Relaxed structures: Mn3Si

In Mn3Si, one Mn atom in 24 (next to 4 Mn and 4 Si) was replaced by Ag or Cd. All runs used one cell of 32 atoms, in which the atoms and the lattice relaxed.

Ag substituting for Mn (next to 4 Mn and 4 Si) in Mn3Si (Fm-3m), 1 in 24, spin-polarized, relaxed in PBEsol (doubtful):
{"group": "F-43m", "cell": {"a": 11.197}, "sites": [["Ag", "4a", 0, 0, 0], ["Mn", "4b", 0, 0, 0.5], ["Mn", "4c", 0.25, 0.25, 0.25], ["Mn", "4d", 0.25, 0.25, 0.75], ["Mn", "16e", 0.1245, 0.1245, 0.6245], ["Mn", "16e", 0.1302, 0.1302, 0.1302], ["Mn", "24f", 0, 0, 0.2487], ["Mn", "24g", 0.0002, 0.25, 0.75], ["Si", "16e", 0.124, 0.124, 0.376], ["Si", "16e", 0.1308, 0.1308, 0.8692]]}

Cd substituting for Mn (next to 4 Mn and 4 Si) in Mn3Si (Fm-3m), 1 in 24, spin-polarized, relaxed in PBEsol (doubtful):
{"group": "F-43m", "cell": {"a": 11.22}, "sites": [["Cd", "4a", 0, 0, 0], ["Mn", "4b", 0, 0, 0.5], ["Mn", "4c", 0.25, 0.25, 0.25], ["Mn", "4d", 0.25, 0.25, 0.75], ["Mn", "16e", 0.1242, 0.1242, 0.6242], ["Mn", "16e", 0.1303, 0.1303, 0.1303], ["Mn", "24f", 0, 0, 0.2493], ["Mn", "24g", 0.0001, 0.25, 0.75], ["Si", "16e", 0.1245, 0.1245, 0.3755], ["Si", "16e", 0.1323, 0.1323, 0.8677]]}

Cd substituting for Mn (next to 4 Mn and 4 Si) in Mn3Si (Fm-3m), 1 in 24, spin-polarized, relaxed in r2SCAN (doubtful):
{"group": "F-43m", "cell": {"a": 11.649}, "sites": [["Cd", "4a", 0, 0, 0], ["Mn", "4b", 0, 0, 0.5], ["Mn", "4c", 0.25, 0.25, 0.25], ["Mn", "4d", 0.25, 0.25, 0.75], ["Mn", "16e", 0.1252, 0.1252, 0.6252], ["Mn", "16e", 0.1328, 0.1328, 0.1328], ["Mn", "24f", 0, 0, 0.2531], ["Mn", "24g", 0.0034, 0.25, 0.75], ["Si", "16e", 0.1234, 0.1234, 0.3766], ["Si", "16e", 0.1328, 0.1328, 0.8672]]}
